Orthorhombic Na3PN2O6 from first principles

Na3PN2O6 was modelled from NaNO2 (Imm2) by replacing 33.3% of the N by P in an ordered pattern.

We optimised the atoms and lattice with plane-wave PBEsol in VASP, keeping the symmetry. We then ran the hybrid HSE06 (VASP) on the result. For comparison we relaxed it with the machine-learned potential SevenNet-0.

Computing times, on virtual CPUs of a shared server
Method | k-points | One run
PBEsol (VASP) | 5×5×5 | 1.9 min on 1 CPU
r2SCAN (VASP) | 5×5×5 | 3.2 min on 2 CPUs
HSE06 (VASP) | 3×3×3 | 5.3 min on 4 CPUs
SevenNet-0 | n/a | under 1 s on 1 CPU
One run is the wall time to compute the 12-atom cell from scratch, at fixed geometry with those k-points, plus any analysis of its bands, orbitals and charges, which differs between methods.

The formation energy's elemental references include orthorhombic P. In PBEsol, the conduction edge lies off the points of symmetry and was only roughly located, which at times puts the electron mass 10% or more off.

The crystal is orthorhombic (Imm2). Its primitive cell in extended XYZ format, in Å:
12
Lattice="0 5.5814 0 0 0 -5.7926 -5.2494 -2.7907 2.8963" pbc="T T T"
P 0 0 -4.943
N -3.432 0 0.66
N -1.817 2.791 -2.236
O -3.483 1.068 -0.021
O -1.766 3.859 -2.918
O 0 1.254 -0.01
O -3.483 -1.068 -0.021
O -1.766 1.723 -2.918
O 0 4.328 -0.01
Na 0 0 -2.089
Na -3.49 0 -2.498
Na -1.759 2.791 0.398

At 0 K, PBEsol finds no imaginary vibration at the zone centre. Its PBEsol energy of mixing from NaNO2 and NaPO2 in the Imm2 structure is +7 meV/atom.

Property | Method and value
Band gap (eV) | PBEsol gives 2.33, HSE06 gives 4.13
Formation energy (eV/atom) | PBEsol gives −1.224, SevenNet-0 gives −1.183
Volume per atom (Å³) | PBEsol gives 14.14, SevenNet-0 gives 15.38
Mean static permittivity | PBEsol gives 6.5
Bulk modulus (GPa) | PBEsol gives 25, SevenNet-0 gives 20
Harmonic-mean electron mass (m_e) | PBEsol gives 2.208

In PBEsol the gap is indirect; the valence edge is mainly O p; the conduction edge is mainly O p and N p. In GPAW, PBEsol gives a harmonic-mean electron mass of 2.641 m_e.